Relaxed structures: TaNbWC3

In TaNbWC3, every W atom was replaced by Cr or Mo. Each began in the structure of TaNbWC3, and the atoms and the lattice relaxed within its symmetry.

TaNbWC3 (Imm2), relaxed in PBEsol (VASP):
{"group": "Imm2", "cell": {"a": 3.114, "b": 4.409, "c": 9.371}, "sites": [["C", "2b", 0, 0.5, 0.3361], ["C", "2b", 0, 0.5, 0.666], ["C", "2b", 0, 0.5, 0.9981], ["Nb", "2a", 0, 0, 0.6648], ["Ta", "2a", 0, 0, 0.3328], ["W", "2a", 0, 0, 0.0022]]}

TaNbCrC3 (Imm2), held on the lattice of TaNbWC3, spin-polarized, relaxed in PBEsol (VASP):
{"group": "Imm2", "cell": {"a": 3.114, "b": 4.409, "c": 9.372}, "sites": [["C", "2b", 0, 0.5, 0.3394], ["C", "2b", 0, 0.5, 0.662], ["C", "2b", 0, 0.5, 0.9983], ["Cr", "2a", 0, 0, 0.0018], ["Nb", "2a", 0, 0, 0.6623], ["Ta", "2a", 0, 0, 0.3362]]}
